Tetragonal Co4Mo3 from first principles

This crystal was built from W4Mo3 (I4/mmm) by replacing W by Co.

Method
VASP relaxed the cell in r2SCAN, with PBE PAW potentials (Co, Mo_sv), a 450 eV cutoff, Gaussian smearing of 0.1 eV. A copy was also relaxed with PBEsol (VASP) and the machine-learned potential MACE-MPA-0.

Computing times, on virtual CPUs of a shared Intel Xeon server
Method | k-points | One run
r2SCAN (VASP) | 11×11×11 | 5.5 min on 4 CPUs
PBEsol (VASP) | 11×11×11 | 3.5 min on 1 CPU
MACE-MPA-0 | n/a | under 1 s on 1 CPU
One run is the wall time to compute the 7-atom cell from scratch, at fixed geometry with those k-points, plus any analysis of its bands, orbitals and charges, which differs between methods.

A machine-learned potential finds that this structure, once disturbed, distorts and gains at least 40 meV per atom. In a related crystal, the density of states at E_F still moved on a denser k-mesh. The properties listed below are for a state with no moment on Co. The density of states is a broadened average over interpolated bands, and can be 20% or more from the value at the Fermi level itself.

Structure
The crystal is tetragonal (I4/mmm). Its primitive cell in JSON:
{"lattice_angstrom": [[-2.1612, 0.0, 2.1612], [-2.1612, 0.0, -2.1612], [0.0, -9.394, 2.1612]], "species": ["Mo", "Mo", "Mo", "Co", "Co", "Co", "Co"], "fractional": [[0.0, 0.0, 0.0], [0.2963, 0.7037, 0.4074], [0.7037, 0.2963, 0.5926], [0.1399, 0.8601, 0.7201], [0.8601, 0.1399, 0.2799], [0.4318, 0.5682, 0.1364], [0.5682, 0.4318, 0.8636]]}

Stability
At 0 K, MACE-MPA-0 finds it unstable against strain. In r2SCAN it is unstable against its elements.

Properties
Method | Formation energy (eV/atom) | Volume per atom (Å³) | Density of states at E_F (states/eV per atom)
r2SCAN | 0.312 | 12.54 | 1.04
PBEsol | 0.118 | 12.34 | 1.10
MACE-MPA-0 | 0.142 | 12.80 | n/a

It has no band gap in r2SCAN, and the states at the Fermi level are mainly Co d and Mo d.